Relaxed structures: Y4CTe2

In Y4CTe2, one C atom in 5 was replaced by B or Si. All runs used one cell of 35 atoms, in which the atoms and the lattice relaxed.

Y4CTe2 (P-1), relaxed in r2SCAN:
{"group": "P-1", "cell": {"a": 3.914, "b": 6.418, "c": 7.979, "alpha": 68.71, "beta": 75.81, "gamma": 72.25}, "sites": [["C", "1a", 0, 0, 0], ["Te", "2i", 0.3411, 0.6359, 0.6815], ["Y", "2i", 0.0611, 0.2049, 0.6729], ["Y", "2i", 0.3605, 0.2274, 0.0515]]}

Y4CTe2 (P-1), relaxed in PBEsol:
{"group": "P-1", "cell": {"a": 3.86, "b": 6.278, "c": 7.886, "alpha": 68.98, "beta": 75.85, "gamma": 72.1}, "sites": [["C", "1a", 0, 0, 0], ["Te", "2i", 0.3428, 0.6356, 0.6787], ["Y", "2i", 0.0622, 0.2048, 0.6708], ["Y", "2i", 0.3581, 0.232, 0.0517]]}

Y4CTe2 (P-1), relaxed in HSE06:
{"group": "P-1", "cell": {"a": 3.894, "b": 6.415, "c": 7.938, "alpha": 68.95, "beta": 75.81, "gamma": 72.34}, "sites": [["C", "1a", 0, 0, 0], ["Te", "2i", 0.3424, 0.6331, 0.6818], ["Y", "2i", 0.0612, 0.2047, 0.6728], ["Y", "2i", 0.3606, 0.227, 0.0516]]}

Y4CTe2 (P-1), relaxed in HSE12s:
{"group": "P-1", "cell": {"a": 3.893, "b": 6.428, "c": 7.93, "alpha": 68.98, "beta": 75.81, "gamma": 72.38}, "sites": [["C", "1a", 0, 0, 0], ["Te", "2i", 0.3426, 0.6318, 0.6825], ["Y", "2i", 0.0618, 0.2041, 0.6722], ["Y", "2i", 0.3609, 0.2266, 0.0517]]}

B substituting for C in Y4CTe2 (P-1), 1 in 5, relaxed in r2SCAN:
{"group": "P-1", "cell": {"a": 9.13, "b": 9.786, "c": 11.565, "alpha": 112.37, "beta": 99.09, "gamma": 104.7}, "sites": [["B", "1a", 0, 0, 0], ["C", "2i", 0.2004, 0.2016, 0.7992], ["C", "2i", 0.4002, 0.4007, 0.5998], ["Te", "2i", 0.0836, 0.4041, 0.2766], ["Te", "2i", 0.1178, 0.7962, 0.5235], ["Te", "2i", 0.284, 0.6055, 0.0768], ["Te", "2i", 0.3186, 0.9955, 0.3259], ["Te", "2i", 0.4811, 0.8038, 0.8744], ["Y", "2i", 0.0016, 0.6773, 0.209], ["Y", "2i", 0.0016, 0.9499, 0.765], ["Y", "2i", 0.1981, 0.5218, 0.5919], ["Y", "2i", 0.2018, 0.1503, 0.5699], ["Y", "2i", 0.203, 0.256, 0.0297], ["Y", "2i", 0.2079, 0.8759, 0.0089], ["Y", "2i", 0.3981, 0.7202, 0.3921], ["Y", "2i", 0.3984, 0.4517, 0.8297], ["Y", "2i", 0.4007, 0.3484, 0.3696], ["Y", "2i", 0.4024, 0.0802, 0.8074]]}

B substituting for C in Y4CTe2 (P-1), 1 in 5, relaxed in PBEsol:
{"group": "P-1", "cell": {"a": 9.023, "b": 9.645, "c": 11.381, "alpha": 112.75, "beta": 99.14, "gamma": 104.94}, "sites": [["B", "1a", 0, 0, 0], ["C", "2i", 0.2003, 0.2018, 0.7991], ["C", "2i", 0.4001, 0.4009, 0.5999], ["Te", "2i", 0.0833, 0.405, 0.2771], ["Te", "2i", 0.1172, 0.7934, 0.5214], ["Te", "2i", 0.2856, 0.6082, 0.0789], ["Te", "2i", 0.318, 0.9931, 0.3241], ["Te", "2i", 0.4829, 0.8066, 0.8763], ["Y", "2i", 0.0005, 0.0517, 0.2377], ["Y", "2i", 0.0014, 0.6722, 0.2053], ["Y", "2i", 0.1984, 0.5266, 0.5949], ["Y", "2i", 0.1994, 0.1483, 0.5677], ["Y", "2i", 0.2059, 0.2584, 0.0313], ["Y", "2i", 0.2071, 0.8707, 0.0054], ["Y", "2i", 0.3981, 0.3464, 0.3673], ["Y", "2i", 0.3986, 0.7248, 0.3952], ["Y", "2i", 0.4005, 0.4539, 0.8317], ["Y", "2i", 0.4012, 0.0742, 0.8039]]}

B substituting for C in Y4CTe2 (P-1), 1 in 5, relaxed in HSE06:
{"group": "P-1", "cell": {"a": 9.117, "b": 9.729, "c": 11.527, "alpha": 112.44, "beta": 98.72, "gamma": 104.66}, "sites": [["B", "1a", 0, 0, 0], ["C", "2i", 0.2004, 0.2018, 0.7991], ["C", "2i", 0.4002, 0.4008, 0.5998], ["Te", "2i", 0.0854, 0.4055, 0.2784], ["Te", "2i", 0.1158, 0.7951, 0.5219], ["Te", "2i", 0.2865, 0.607, 0.0788], ["Te", "2i", 0.317, 0.9943, 0.3246], ["Te", "2i", 0.483, 0.805, 0.8759], ["Y", "2i", 0.0014, 0.6759, 0.2078], ["Y", "2i", 0.0018, 0.95, 0.7654], ["Y", "2i", 0.1989, 0.5237, 0.5934], ["Y", "2i", 0.2021, 0.1507, 0.5704], ["Y", "2i", 0.2024, 0.2559, 0.0296], ["Y", "2i", 0.2071, 0.8745, 0.0078], ["Y", "2i", 0.3981, 0.4515, 0.8295], ["Y", "2i", 0.3989, 0.722, 0.3936], ["Y", "2i", 0.4008, 0.3486, 0.3699], ["Y", "2i", 0.4017, 0.0787, 0.8064]]}

Si substituting for C in Y4CTe2 (P-1), 1 in 5, relaxed in r2SCAN:
{"group": "P-1", "cell": {"a": 9.196, "b": 9.842, "c": 11.637, "alpha": 112.89, "beta": 99.15, "gamma": 104.7}, "sites": [["C", "2i", 0.1998, 0.2034, 0.7981], ["C", "2i", 0.4001, 0.4017, 0.5994], ["Si", "1a", 0, 0, 0], ["Te", "2i", 0.0856, 0.4024, 0.2772], ["Te", "2i", 0.1199, 0.7952, 0.5208], ["Te", "2i", 0.2889, 0.6091, 0.0796], ["Te", "2i", 0.3177, 0.9944, 0.325], ["Te", "2i", 0.4868, 0.8063, 0.8757], ["Y", "2i", 0.0014, 0.6725, 0.2083], ["Y", "2i", 0.0034, 0.9524, 0.7523], ["Y", "2i", 0.1986, 0.5227, 0.5926], ["Y", "2i", 0.202, 0.1518, 0.5694], ["Y", "2i", 0.2136, 0.2687, 0.027], ["Y", "2i", 0.2169, 0.8629, 0.0044], ["Y", "2i", 0.3978, 0.4529, 0.8287], ["Y", "2i", 0.3989, 0.3481, 0.369], ["Y", "2i", 0.4, 0.7202, 0.3932], ["Y", "2i", 0.4006, 0.0785, 0.8035]]}

Si substituting for C in Y4CTe2 (P-1), 1 in 5, relaxed in PBEsol:
{"group": "P-1", "cell": {"a": 9.086, "b": 9.698, "c": 11.457, "alpha": 113.27, "beta": 99.18, "gamma": 104.88}, "sites": [["C", "2i", 0.2002, 0.2041, 0.7979], ["C", "2i", 0.4, 0.4021, 0.5996], ["Si", "1a", 0, 0, 0], ["Te", "2i", 0.0847, 0.402, 0.2769], ["Te", "2i", 0.1179, 0.7917, 0.5173], ["Te", "2i", 0.2919, 0.6119, 0.0823], ["Te", "2i", 0.3174, 0.992, 0.3234], ["Te", "2i", 0.4886, 0.809, 0.8768], ["Y", "2i", 0.0009, 0.6666, 0.2033], ["Y", "2i", 0.0013, 0.9511, 0.7498], ["Y", "2i", 0.199, 0.5285, 0.596], ["Y", "2i", 0.2, 0.15, 0.5677], ["Y", "2i", 0.2159, 0.8573, 0.0008], ["Y", "2i", 0.2163, 0.2706, 0.0288], ["Y", "2i", 0.3962, 0.3458, 0.3669], ["Y", "2i", 0.3992, 0.0724, 0.8007], ["Y", "2i", 0.3994, 0.4553, 0.8308], ["Y", "2i", 0.4001, 0.7243, 0.3958]]}

Si substituting for C in Y4CTe2 (P-1), 1 in 5, relaxed in HSE06:
{"group": "P-1", "cell": {"a": 9.185, "b": 9.78, "c": 11.601, "alpha": 112.97, "beta": 98.75, "gamma": 104.63}, "sites": [["C", "2i", 0.1997, 0.2038, 0.7982], ["C", "2i", 0.4, 0.4019, 0.5997], ["Si", "1a", 0, 0, 0], ["Te", "2i", 0.0877, 0.4033, 0.2788], ["Te", "2i", 0.1174, 0.794, 0.5189], ["Te", "2i", 0.2927, 0.6114, 0.0821], ["Te", "2i", 0.316, 0.9932, 0.324], ["Te", "2i", 0.4897, 0.808, 0.8778], ["Y", "2i", 0.0012, 0.6703, 0.2067], ["Y", "2i", 0.0039, 0.953, 0.7527], ["Y", "2i", 0.1995, 0.5252, 0.5944], ["Y", "2i", 0.2024, 0.1525, 0.5699], ["Y", "2i", 0.2126, 0.269, 0.0267], ["Y", "2i", 0.2159, 0.861, 0.0027], ["Y", "2i", 0.3972, 0.4531, 0.8285], ["Y", "2i", 0.3994, 0.3484, 0.3694], ["Y", "2i", 0.3998, 0.0769, 0.8028], ["Y", "2i", 0.4011, 0.7223, 0.3947]]}

Si substituting for C in Y4CTe2 (P-1), 1 in 5, relaxed in HSE12s:
{"group": "P-1", "cell": {"a": 9.187, "b": 9.768, "c": 11.608, "alpha": 112.98, "beta": 98.57, "gamma": 104.52}, "sites": [["C", "2i", 0.2, 0.2039, 0.7982], ["C", "2i", 0.4001, 0.4019, 0.5997], ["Si", "1a", 0, 0, 0], ["Te", "2i", 0.0889, 0.4033, 0.2795], ["Te", "2i", 0.1159, 0.7938, 0.5181], ["Te", "2i", 0.2943, 0.6116, 0.083], ["Te", "2i", 0.3146, 0.9929, 0.3232], ["Te", "2i", 0.4911, 0.8084, 0.8784], ["Y", "2i", 0.0007, 0.6683, 0.2055], ["Y", "2i", 0.0042, 0.9537, 0.7529], ["Y", "2i", 0.1997, 0.5267, 0.5952], ["Y", "2i", 0.2029, 0.1529, 0.5703], ["Y", "2i", 0.2125, 0.2687, 0.0263], ["Y", "2i", 0.2155, 0.8589, 0.0015], ["Y", "2i", 0.3968, 0.4529, 0.8282], ["Y", "2i", 0.3996, 0.0752, 0.8016], ["Y", "2i", 0.3999, 0.3487, 0.3698], ["Y", "2i", 0.4011, 0.7236, 0.3956]]}
